Relaxed structures: NaMgP

Biaxial strain was applied to NaMgP in the (0001) plane. Positive strain is tensile. Indices refer to the conventional cell of the ordered crystal (P63mc). The atoms and the rest of the lattice relaxed, so that the only stress is the imposed one.

NaMgP (P63mc), +0.75% biaxial strain in the (0001) plane, relaxed in LDA (VASP):
{"group": "P6_3mc", "cell": {"a": 4.276, "c": 9.005}, "sites": [["Mg", "2a", 0, 0, 0.0419], ["Na", "2b", "1/3", "2/3", 0.2656], ["P", "2b", "1/3", "2/3", 0.5834]]}

NaMgP (P63mc), +0.75% biaxial strain in the (0001) plane, relaxed in PBEsol (SIESTA):
{"group": "P6_3mc", "cell": {"a": 4.338, "c": 9.172}, "sites": [["Mg", "2a", 0, 0, 0.0396], ["Na", "2b", "1/3", "2/3", 0.2669], ["P", "2b", "1/3", "2/3", 0.5843]]}

NaMgP (P63mc), +1.5% biaxial strain in the (0001) plane, relaxed in LDA (VASP):
{"group": "P6_3mc", "cell": {"a": 4.308, "c": 8.981}, "sites": [["Mg", "2a", 0, 0, 0.0427], ["Na", "2b", "1/3", "2/3", 0.265], ["P", "2b", "1/3", "2/3", 0.5831]]}

NaMgP (P63mc), +1.5% biaxial strain in the (0001) plane, relaxed in PBEsol (SIESTA):
{"group": "P6_3mc", "cell": {"a": 4.371, "c": 9.147}, "sites": [["Mg", "2a", 0, 0, 0.0403], ["Na", "2b", "1/3", "2/3", 0.2664], ["P", "2b", "1/3", "2/3", 0.584]]}

NaMgP (P63mc), +2.25% biaxial strain in the (0001) plane, relaxed in LDA (VASP):
{"group": "P6_3mc", "cell": {"a": 4.34, "c": 8.955}, "sites": [["Mg", "2a", 0, 0, 0.0434], ["Na", "2b", "1/3", "2/3", 0.2645], ["P", "2b", "1/3", "2/3", 0.5829]]}

NaMgP (P63mc), +2.25% biaxial strain in the (0001) plane, relaxed in PBEsol (SIESTA):
{"group": "P6_3mc", "cell": {"a": 4.403, "c": 9.122}, "sites": [["Mg", "2a", 0, 0, 0.0411], ["Na", "2b", "1/3", "2/3", 0.2659], ["P", "2b", "1/3", "2/3", 0.5838]]}

NaMgP (P63mc), +2.25% biaxial strain in the (0001) plane, other dimensions held, relaxed in LDA (VASP):
{"group": "P6_3mc", "cell": {"a": 4.34, "c": 9.028}, "sites": [["Mg", "2a", 0, 0, 0.0439], ["Na", "2b", "1/3", "2/3", 0.2648], ["P", "2b", "1/3", "2/3", 0.5822]]}

NaMgP (P63mc), +2.25% biaxial strain in the (0001) plane, other dimensions held, relaxed in PBEsol (SIESTA):
{"group": "P6_3mc", "cell": {"a": 4.403, "c": 9.195}, "sites": [["Mg", "2a", 0, 0, 0.0416], ["Na", "2b", "1/3", "2/3", 0.2662], ["P", "2b", "1/3", "2/3", 0.583]]}
